Relaxed structures: HfPd2Cu

Films of HfPd2Cu with (100) faces were cut to different thicknesses. Each has the bulk's composition, and bare surfaces. Indices refer to the conventional cell of the ordered crystal (I4/mmm). On the tetragonal axes of the simpler crystal in which Cu and Hf aren't told apart, (100) is of the type {110}. The in-plane lattice was held at the bulk's, and all atoms relaxed.

The (100) surface of HfPd2Cu (I4/mmm), 3.9 Å film, relaxed in r2SCAN:
8
Lattice="7.7838 0 0 0 3.9593 0 0 0 14.9659" pbc="T T F"
Pd 1.975 0 6.509
Pd 5.809 0 6.509
Cu 0 1.98 6.55
Hf 3.892 1.98 6.57
Hf 0 0 8.396
Cu 3.892 0 8.416
Pd 1.917 1.98 8.457
Pd 5.867 1.98 8.457

The (100) surface of HfPd2Cu (I4/mmm), 3.9 Å film, relaxed in PBEsol:
8
Lattice="7.7535 0 0 0 3.9316 0 0 0 14.9659" pbc="T T F"
Pd 1.945 0 6.523
Pd 5.808 0 6.523
Cu 0 1.966 6.572
Hf 3.877 1.966 6.564
Hf 0 0 8.402
Cu 3.877 0 8.394
Pd 1.931 1.966 8.443
Pd 5.822 1.966 8.443

The (100) surface of HfPd2Cu (I4/mmm), 5.9 Å film, relaxed in r2SCAN:
12
Lattice="7.7838 0 0 0 3.9593 0 0 0 16.9317" pbc="T T F"
Pd 2.024 0 6.52
Pd 5.76 0 6.52
Cu 0 1.98 6.517
Hf 3.892 1.98 6.524
Hf 0 0 8.466
Cu 3.892 0 8.466
Pd 1.984 1.98 8.466
Pd 5.799 1.98 8.466
Pd 2.024 0 10.411
Pd 5.76 0 10.411
Cu 0 1.98 10.414
Hf 3.892 1.98 10.408

The (100) surface of HfPd2Cu (I4/mmm), 5.9 Å film, relaxed in PBEsol:
12
Lattice="7.7535 0 0 0 3.9316 0 0 0 16.9317" pbc="T T F"
Pd 2.003 0 6.544
Pd 5.751 0 6.544
Cu 0 1.966 6.533
Hf 3.877 1.966 6.523
Hf 0 0 8.466
Cu 3.877 0 8.466
Pd 1.992 1.966 8.466
Pd 5.761 1.966 8.466
Pd 2.003 0 10.388
Pd 5.751 0 10.388
Cu 0 1.966 10.399
Hf 3.877 1.966 10.409

The (100) surface of HfPd2Cu (I4/mmm), 7.9 Å film, relaxed in r2SCAN:
16
Lattice="7.7838 0 0 0 3.9593 0 0 0 18.8976" pbc="T T F"
Pd 2.016 0 6.505
Pd 5.768 0 6.505
Cu 0 1.98 6.477
Hf 3.892 1.98 6.553
Hf 0 0 8.413
Cu 3.892 0 8.462
Pd 1.965 1.98 8.463
Pd 5.819 1.98 8.463
Pd 1.927 0 10.434
Pd 5.857 0 10.434
Cu 0 1.98 10.435
Hf 3.892 1.98 10.484
Hf 0 0 12.344
Cu 3.892 0 12.42
Pd 1.876 1.98 12.392
Pd 5.908 1.98 12.392

The (100) surface of HfPd2Cu (I4/mmm), 7.9 Å film, relaxed in PBEsol:
16
Lattice="7.7535 0 0 0 3.9316 0 0 0 18.8976" pbc="T T F"
Pd 1.999 0 6.535
Pd 5.754 0 6.535
Cu 0 1.966 6.497
Hf 3.877 1.966 6.561
Hf 0 0 8.418
Cu 3.877 0 8.466
Pd 1.963 1.966 8.472
Pd 5.791 1.966 8.472
Pd 1.914 0 10.426
Pd 5.839 0 10.426
Cu 0 1.966 10.432
Hf 3.877 1.966 10.479
Hf 0 0 12.336
Cu 3.877 0 12.4
Pd 1.877 1.966 12.363
Pd 5.876 1.966 12.363

The (100) surface of HfPd2Cu (I4/mmm), 9.8 Å film, relaxed in r2SCAN:
20
Lattice="7.7838 0 0 0 3.9593 0 0 0 20.8634" pbc="T T F"
Pd 2.002 0 6.492
Pd 5.782 0 6.492
Cu 0 1.98 6.483
Hf 3.892 1.98 6.552
Hf 0 0 8.425
Cu 3.892 0 8.432
Pd 1.962 1.98 8.455
Pd 5.822 1.98 8.455
Pd 1.936 0 10.432
Pd 5.848 0 10.432
Cu 0 1.98 10.432
Hf 3.892 1.98 10.432
Hf 0 0 12.438
Cu 3.892 0 12.432
Pd 1.962 1.98 12.409
Pd 5.822 1.98 12.409
Hf 3.892 1.98 14.312
Pd 2.002 0 14.372
Pd 5.782 0 14.372
Cu 0 1.98 14.381

The (100) surface of HfPd2Cu (I4/mmm), 9.8 Å film, relaxed in PBEsol:
20
Lattice="7.7535 0 0 0 3.9316 0 0 0 20.8634" pbc="T T F"
Pd 1.985 0 6.528
Pd 5.769 0 6.528
Cu 0 1.966 6.51
Hf 3.877 1.966 6.565
Hf 0 0 8.438
Cu 3.877 0 8.441
Pd 1.96 1.966 8.469
Pd 5.793 1.966 8.469
Pd 1.93 0 10.432
Pd 5.823 0 10.432
Cu 0 1.966 10.432
Hf 3.877 1.966 10.432
Hf 0 0 12.425
Cu 3.877 0 12.422
Pd 1.96 1.966 12.395
Pd 5.793 1.966 12.395
Pd 1.985 0 14.336
Pd 5.769 0 14.336
Hf 3.877 1.966 14.299
Cu 0 1.966 14.354
